Relaxed structures: VSnS4

A uniaxial stress strained VSnS4 along [001]. Positive strain is tensile. Indices refer to the conventional cell of the ordered crystal (C2/m). On the hexagonal axes of the simpler crystal in which V and Sn aren't told apart, [001] is of the type <10-10>. The atoms and the rest of the lattice relaxed, so that the only stress is the imposed one.

VSnS4 (C2/m), spin-polarized, relaxed in LDA (CP2K):
{"group": "C2/m", "cell": {"a": 12.198, "b": 3.414, "c": 6.221, "beta": 120.45}, "sites": [["S", "4i", 0.1293, 0, 0.778], ["S", "4i", 0.133, 0.5, 0.3332], ["Sn", "2a", 0, 0, 0], ["V", "2d", 0, 0.5, 0.5]]}

VSnS4 (C2/m), +0.8% uniaxial strain along [001], spin-polarized, relaxed in PBE+D3(BJ) (VASP):
{"group": "C2/m", "cell": {"a": 12.449, "b": 3.443, "c": 6.314, "beta": 119.95}, "sites": [["S", "4i", 0.1274, 0, 0.7757], ["S", "4i", 0.1309, 0.5, 0.3281], ["Sn", "2a", 0, 0, 0], ["V", "2d", 0, 0.5, 0.5]]}

VSnS4 (C2/m), +0.8% uniaxial strain along [001], spin-polarized, relaxed in LDA (CP2K):
{"group": "C2/m", "cell": {"a": 12.161, "b": 3.408, "c": 6.27, "beta": 120.6}, "sites": [["S", "4i", 0.1295, 0, 0.7775], ["S", "4i", 0.133, 0.5, 0.3337], ["Sn", "2a", 0, 0, 0], ["V", "2d", 0, 0.5, 0.5]]}

VSnS4 (C2/m), +1.6% uniaxial strain along [001], spin-polarized, relaxed in PBE+D3(BJ) (VASP):
{"group": "C2/m", "cell": {"a": 12.415, "b": 3.438, "c": 6.364, "beta": 120.12}, "sites": [["S", "4i", 0.1275, 0, 0.7753], ["S", "4i", 0.1309, 0.5, 0.3283], ["Sn", "2a", 0, 0, 0], ["V", "2d", 0, 0.5, 0.5]]}

VSnS4 (C2/m), +1.6% uniaxial strain along [001], spin-polarized, relaxed in LDA (CP2K):
{"group": "C2/m", "cell": {"a": 12.128, "b": 3.404, "c": 6.32, "beta": 120.76}, "sites": [["S", "4i", 0.1296, 0, 0.7769], ["S", "4i", 0.1331, 0.5, 0.334], ["Sn", "2a", 0, 0, 0], ["V", "2d", 0, 0.5, 0.5]]}

VSnS4 (C2/m), +2.4% uniaxial strain along [001], spin-polarized, relaxed in PBE+D3(BJ) (VASP):
{"group": "C2/m", "cell": {"a": 12.378, "b": 3.434, "c": 6.415, "beta": 120.28}, "sites": [["S", "4i", 0.1276, 0, 0.7748], ["S", "4i", 0.1309, 0.5, 0.3285], ["Sn", "2a", 0, 0, 0], ["V", "2d", 0, 0.5, 0.5]]}

VSnS4 (C2/m), +2.4% uniaxial strain along [001], spin-polarized, relaxed in LDA (CP2K):
{"group": "C2/m", "cell": {"a": 12.091, "b": 3.399, "c": 6.37, "beta": 120.93}, "sites": [["S", "4i", 0.1298, 0, 0.7764], ["S", "4i", 0.1333, 0.5, 0.3346], ["Sn", "2a", 0, 0, 0], ["V", "2d", 0, 0.5, 0.5]]}

VSnS4 (C2/m), +2.4% uniaxial strain along [001], other dimensions held, spin-polarized, relaxed in PBE+D3(BJ) (VASP):
{"group": "C2/m", "cell": {"a": 12.561, "b": 3.449, "c": 6.415, "beta": 120.38}, "sites": [["S", "4i", 0.1259, 0, 0.775], ["S", "4i", 0.1292, 0.5, 0.3282], ["Sn", "2a", 0, 0, 0], ["V", "2d", 0, 0.5, 0.5]]}

VSnS4 (C2/m), +2.4% uniaxial strain along [001], other dimensions held, spin-polarized, relaxed in LDA (CP2K):
{"group": "C2/m", "cell": {"a": 12.27, "b": 3.413, "c": 6.37, "beta": 121.03}, "sites": [["S", "4i", 0.1281, 0, 0.7766], ["S", "4i", 0.1314, 0.5, 0.3341], ["Sn", "2a", 0, 0, 0], ["V", "2d", 0, 0.5, 0.5]]}
